Cubic SrCo3Ir4O12 from first principles

The starting structure is that of CaCu3Ru4O12 (Im-3), with Cu replaced by Co, Ru replaced by Ir, and Ca replaced by Sr.

Method
VASP relaxed the atoms and the lattice in PBE+U, with PBE PAW potentials (O, Co, Sr_sv, Ir), a 520 eV cutoff, Gaussian smearing of 0.05 eV, U = 3.32 eV on Co d and 4×4×4 k-points along the computed cell's own vectors. r2SCAN was run once at that geometry, with no U, from the same starting spins. The spins are collinear and spin–orbit coupling is left out, so no moment has an orbital part. An atom's moment is the part within a sphere round it, so the atoms' moments needn't add up to the cell's. In a test, such moments on V to Ni lay typically 0.2 to 0.4 μB from measured ordered moments. In a test, a search of spin orders like the one below ended with antiparallel spins for three in four known antiferromagnets, and with parallel ones for seven in eight ferromagnets.

Computing times, on virtual CPUs of a shared Intel Xeon server
Method | k-points | Work | Runs | Total CPU time
PBE+U (VASP) | 4×4×4 | 1 cell of 20 atoms, relaxed | 6 | 2.8 h
r2SCAN (VASP) | 4×4×4 | 1 cell of 20 atoms, fixed geometry | 1 | 2.9 h
A total includes any relaxation, mostly from another method's geometry, and further runs for band edges, spin states, other properties or references, whose cells and meshes can differ.

In a metal, r2SCAN tends to overstate moments. The PBE+U formation energy is against the pure elements, each relaxed by the same method but with no U on Co. It includes the fitted corrections of Wang et al. (2021) that the Materials Project uses: −0.687 eV for each O and −1.638 eV for each Co. In a test on known compounds, such values lay typically 0.05 eV per atom from measured enthalpies, and over 0.18 in one case of ten. It doesn't show whether the crystal is stable against other compounds.

Structure
The crystal is cubic, Im-3 (No. 204), with a = 7.605 Å. These and the sites are of the conventional cell, and the computed one has 20 atoms.

Element | Site | Position | Spin moment in PBE+U (μB) | Spin moment in r2SCAN (μB)
O | 24g | 0, 0.1761, 0.3111 | −0.05 | −0.03
Co | 6b | 0, 0, 1/2 | 2.52 | 2.27
Sr | 2a | 0, 0, 0 | 0.01 | 0.01
Ir | 8c | 1/4, 1/4, 1/4 | −0.46 | −0.38

Results
Net spin moment of the 20-atom cell: PBE+U gives 5.10 μB, r2SCAN gives 5.00 μB
Formation energy: PBE+U gives −1.382 eV/atom
Volume: PBE+U gives 11.00 Å³ per atom

In PBE+U the state given has antiparallel spins that don't cancel, and no gap or one of under 0.1 eV. Its spins started with sizes of 4 μB on Co and 1 μB on Ir. The crystal was first relaxed from a start with parallel spins, and two other patterns of signs were then tried at that geometry. The first state is the one given. The nearest other had antiparallel spins that don't cancel, with a net moment of 0.39 μB for this cell, and lay 10 meV per atom of Co or Ir above it. An order that wasn't tried may lie lower. The relaxation kept the symmetry of the atoms and their starting spins. Any distortions of under 0.02 Å were then averaged out.